Ga5Al3PSb7 (Pmm2)

This crystal was built from Ga5Al3AsSb7 (Pmm2; itself made from GaSb by substitution) by replacing As by P.

Structure relaxed by r2SCAN in the program VASP. Also run on that structure: the hybrid HSE06 (VASP). Relaxed separately: PBEsol (Quantum ESPRESSO).

Computing times, on virtual CPUs of a shared Intel Xeon server
Method | k-points | One run
r2SCAN (VASP) | 8×4×3 | not given
PBEsol (Quantum ESPRESSO) | 8×4×3 | 11 min on 16 CPUs
LAK (VASP) | 8×4×3 | not given
r2SCAN50 (VASP) | 4×2×2 | not given
HSE06 (VASP) | 8×4×4 | not given
One run is the wall time to compute the 16-atom cell from scratch, at fixed geometry with those k-points, plus any analysis of its bands, orbitals and charges, which differs between methods. HSE06 (VASP) takes its exact exchange from every second k-point along each axis.

Spin-orbit coupling is left out of the properties listed below, though the crystal holds Sb. The formation energy's elemental references include orthorhombic P.

Method | Band gap (eV) | Formation energy (eV/atom) | Volume per atom (Å³) | Harmonic-mean electron mass (m_e)
r2SCAN | 0.56 | −0.258 | 27.90 | 0.140
HSE06 | 0.93 | n/a | n/a | n/a
PBEsol | 0.26 | −0.142 | 27.51 | n/a

In r2SCAN the gap is indirect; the valence edge is mainly Sb p. r2SCAN50 typically makes a semiconductor's gap 2.2 eV too wide. The hybrid r2SCAN50 in the program VASP disagrees on the band gap, giving 2.83 eV.

At 0 K, the machine-learned potential PET-OMAD-S finds no imaginary vibration in a supercell of 32 atoms.

The crystal is orthorhombic (Pmm2). Its primitive cell in fractional coordinates:
a, b, c = 4.288, 8.593, 12.116 Å; α, β, γ = 90°, 90°, 90°
Al 0.5 0.5 0.2442
Al 0.5 0.5 0.7499
Al 0.5 0 0.7698
Ga 0 0.7692 0.9905
Ga 0 0.7533 0.503
Ga 0 0.2467 0.503
Ga 0 0.2308 0.9905
Ga 0.5 0 0.2491
P 0 0 0.8744
Sb 0.5 0.7566 0.1183
Sb 0 0.5 0.3759
Sb 0.5 0.7567 0.631
Sb 0.5 0.2433 0.631
Sb 0 0.5 0.8767
Sb 0.5 0.2434 0.1183
Sb 0 0 0.3746